Relaxed structures: Sr3Ca4Zn

Films of Sr3Ca4Zn with (110) faces were cut to different thicknesses. Each has the bulk's composition, and bare surfaces. Indices refer to the conventional cell of the ordered crystal (P4/mmm). The in-plane lattice was held at the bulk's, and all atoms relaxed.

Sr3Ca4Zn (P4/mmm), relaxed in PBEsol:
{"group": "P4/mmm", "cell": {"a": 3.888, "c": 21.086}, "sites": [["Ca", "2h", 0.5, 0.5, 0.1398], ["Ca", "2h", 0.5, 0.5, 0.4208], ["Sr", "1a", 0, 0, 0], ["Sr", "2g", 0, 0, 0.2801], ["Zn", "1b", 0, 0, 0.5]]}

The (110) surface of Sr3Ca4Zn (P4/mmm), 5.5 Å film, relaxed in r2SCAN:
16
Lattice="21.9769 0 0 0 5.5664 0 0 0 15.7492" pbc="T T F"
Sr 6.109 2.783 6.349
Sr 15.868 2.783 6.349
Sr 0 2.783 6.356
Ca 3.057 0 6.606
Ca 9.175 0 6.626
Ca 12.801 0 6.626
Ca 18.92 0 6.606
Zn 10.988 2.783 6.715
Zn 10.988 0 9.035
Ca 3.057 2.783 9.144
Ca 9.175 2.783 9.123
Ca 12.801 2.783 9.123
Ca 18.92 2.783 9.144
Sr 0 0 9.393
Sr 6.109 0 9.4
Sr 15.868 0 9.4

The (110) surface of Sr3Ca4Zn (P4/mmm), 5.5 Å film, relaxed in PBEsol:
16
Lattice="21.0867 0 0 0 5.4982 0 0 0 15.7492" pbc="T T F"
Sr 0 2.749 6.387
Sr 5.842 2.749 6.374
Sr 15.245 2.749 6.374
Ca 2.927 0 6.625
Ca 8.769 0 6.619
Ca 12.317 0 6.619
Ca 18.159 0 6.625
Zn 10.543 2.749 6.743
Zn 10.543 0 9.006
Ca 2.927 2.749 9.124
Ca 8.769 2.749 9.13
Ca 12.317 2.749 9.13
Ca 18.159 2.749 9.124
Sr 0 0 9.362
Sr 5.842 0 9.376
Sr 15.245 0 9.376

The (110) surface of Sr3Ca4Zn (P4/mmm), 8.2 Å film, relaxed in r2SCAN:
24
Lattice="21.9769 0 0 0 5.5664 0 0 0 18.4984" pbc="T T F"
Sr 0 2.783 6.214
Sr 6.125 2.783 6.224
Sr 15.852 2.783 6.224
Ca 3.06 0 6.563
Ca 18.917 0 6.563
Ca 9.207 0 6.724
Ca 12.77 0 6.724
Zn 10.988 2.783 6.751
Sr 0 0 9.249
Sr 6.058 0 9.249
Zn 10.988 0 9.249
Sr 15.919 0 9.249
Ca 3.037 2.783 9.249
Ca 9.163 2.783 9.249
Ca 12.813 2.783 9.249
Ca 18.94 2.783 9.249
Zn 10.988 2.783 11.748
Ca 9.207 0 11.774
Ca 12.77 0 11.774
Ca 3.06 0 11.936
Ca 18.917 0 11.936
Sr 0 2.783 12.285
Sr 6.125 2.783 12.274
Sr 15.852 2.783 12.274

The (110) surface of Sr3Ca4Zn (P4/mmm), 8.2 Å film, relaxed in PBEsol:
24
Lattice="21.0867 0 0 0 5.4982 0 0 0 18.4984" pbc="T T F"
Sr 0 2.749 6.278
Sr 5.86 2.749 6.267
Sr 15.227 2.749 6.267
Ca 2.922 0 6.603
Ca 18.164 0 6.603
Ca 8.806 0 6.733
Ca 12.281 0 6.733
Zn 10.543 2.749 6.768
Sr 0 0 9.249
Sr 5.81 0 9.249
Zn 10.543 0 9.249
Sr 15.277 0 9.249
Ca 2.912 2.749 9.249
Ca 8.757 2.749 9.249
Ca 12.33 2.749 9.249
Ca 18.175 2.749 9.249
Zn 10.543 2.749 11.73
Ca 8.806 0 11.766
Ca 12.281 0 11.766
Ca 2.922 0 11.895
Ca 18.164 0 11.895
Sr 0 2.749 12.22
Sr 5.86 2.749 12.231
Sr 15.227 2.749 12.231

The (110) surface of Sr3Ca4Zn (P4/mmm), 11.0 Å film, relaxed in r2SCAN:
32
Lattice="21.9769 0 0 0 5.5664 0 0 0 21.2476" pbc="T T F"
Sr 0 2.783 6.125
Sr 6.188 2.783 6.197
Sr 15.789 2.783 6.197
Ca 3.081 0 6.441
Ca 18.896 0 6.441
Ca 9.236 0 6.746
Ca 12.741 0 6.746
Zn 10.988 2.783 6.81
Sr 0 0 9.129
Sr 6.044 0 9.176
Sr 15.933 0 9.176
Ca 3.018 2.783 9.156
Ca 18.959 2.783 9.156
Zn 10.988 0 9.278
Ca 9.205 2.783 9.323
Ca 12.772 2.783 9.323
Ca 9.205 0 11.925
Ca 12.772 0 11.925
Zn 10.988 2.783 11.969
Ca 3.018 0 12.092
Ca 18.959 0 12.092
Sr 0 2.783 12.119
Sr 6.044 2.783 12.071
Sr 15.933 2.783 12.071
Zn 10.988 0 14.438
Ca 9.236 2.783 14.502
Ca 12.741 2.783 14.502
Ca 3.081 2.783 14.806
Ca 18.896 2.783 14.806
Sr 0 0 15.122
Sr 6.188 0 15.05
Sr 15.789 0 15.05

The (110) surface of Sr3Ca4Zn (P4/mmm), 11.0 Å film, relaxed in PBEsol:
32
Lattice="21.0867 0 0 0 5.4982 0 0 0 21.2476" pbc="T T F"
Sr 0 2.749 6.21
Sr 5.908 2.749 6.27
Sr 15.179 2.749 6.27
Ca 2.938 0 6.503
Ca 18.148 0 6.503
Ca 8.83 0 6.759
Ca 12.257 0 6.759
Zn 10.543 2.749 6.847
Sr 0 0 9.165
Sr 5.787 0 9.202
Sr 15.299 0 9.202
Ca 2.891 2.749 9.175
Ca 18.196 2.749 9.175
Zn 10.543 0 9.269
Ca 8.799 2.749 9.331
Ca 12.288 2.749 9.331
Ca 8.799 0 11.917
Ca 12.288 0 11.917
Sr 5.787 2.749 12.045
Zn 10.543 2.749 11.978
Sr 15.299 2.749 12.045
Ca 2.891 0 12.073
Ca 18.196 0 12.073
Sr 0 2.749 12.083
Zn 10.543 0 14.4
Ca 8.83 2.749 14.489
Ca 12.257 2.749 14.489
Ca 2.938 2.749 14.744
Ca 18.148 2.749 14.744
Sr 0 0 15.037
Sr 5.908 0 14.977
Sr 15.179 0 14.977

The (110) surface of Sr3Ca4Zn (P4/mmm), 13.7 Å film, relaxed in r2SCAN:
40
Lattice="21.9769 0 0 0 5.5664 0 0 0 23.9968" pbc="T T F"
Sr 0 2.783 6.017
Sr 6.23 2.783 6.16
Sr 15.747 2.783 6.16
Ca 3.116 0 6.334
Ca 18.861 0 6.334
Ca 9.24 0 6.788
Ca 12.737 0 6.788
Zn 10.988 2.783 6.854
Sr 0 0 9.02
Ca 3.011 2.783 9.044
Ca 18.966 2.783 9.044
Sr 6.029 0 9.139
Sr 15.948 0 9.139
Zn 10.988 0 9.345
Ca 9.199 2.783 9.362
Ca 12.778 2.783 9.362
Ca 2.98 0 11.998
Ca 9.206 0 11.998
Ca 12.771 0 11.998
Ca 18.997 0 11.998
Sr 0 2.783 11.998
Sr 5.99 2.783 11.998
Zn 10.988 2.783 11.998
Sr 15.987 2.783 11.998
Ca 9.199 2.783 14.635
Ca 12.778 2.783 14.635
Zn 10.988 0 14.651
Sr 6.029 0 14.857
Sr 15.948 0 14.857
Sr 0 0 14.977
Ca 3.011 2.783 14.953
Ca 18.966 2.783 14.953
Zn 10.988 2.783 17.143
Ca 9.24 0 17.209
Ca 12.737 0 17.209
Ca 3.116 0 17.663
Ca 18.861 0 17.663
Sr 6.23 2.783 17.837
Sr 15.747 2.783 17.837
Sr 0 2.783 17.979

The (110) surface of Sr3Ca4Zn (P4/mmm), 13.7 Å film, relaxed in PBEsol:
40
Lattice="21.0867 0 0 0 5.4982 0 0 0 23.9968" pbc="T T F"
Sr 0 2.749 6.135
Sr 5.951 2.749 6.258
Sr 15.136 2.749 6.258
Ca 2.974 0 6.433
Ca 18.112 0 6.433
Ca 8.834 0 6.813
Ca 12.253 0 6.813
Zn 10.543 2.749 6.897
Sr 0 0 9.084
Ca 2.886 2.749 9.092
Ca 18.201 2.749 9.092
Sr 5.779 0 9.19
Sr 15.308 0 9.19
Zn 10.543 0 9.357
Ca 8.792 2.749 9.379
Ca 12.295 2.749 9.379
Ca 2.851 0 11.998
Ca 8.805 0 11.998
Ca 12.282 0 11.998
Ca 18.236 0 11.998
Sr 0 2.749 11.998
Sr 5.733 2.749 11.998
Zn 10.543 2.749 11.998
Sr 15.354 2.749 11.998
Zn 10.543 0 14.64
Ca 8.792 2.749 14.618
Ca 12.295 2.749 14.618
Sr 5.779 0 14.807
Sr 15.308 0 14.807
Sr 0 0 14.913
Ca 2.886 2.749 14.905
Ca 18.201 2.749 14.905
Zn 10.543 2.749 17.1
Ca 8.834 0 17.183
Ca 12.253 0 17.183
Ca 2.974 0 17.564
Ca 18.112 0 17.564
Sr 5.951 2.749 17.738
Sr 15.136 2.749 17.738
Sr 0 2.749 17.862
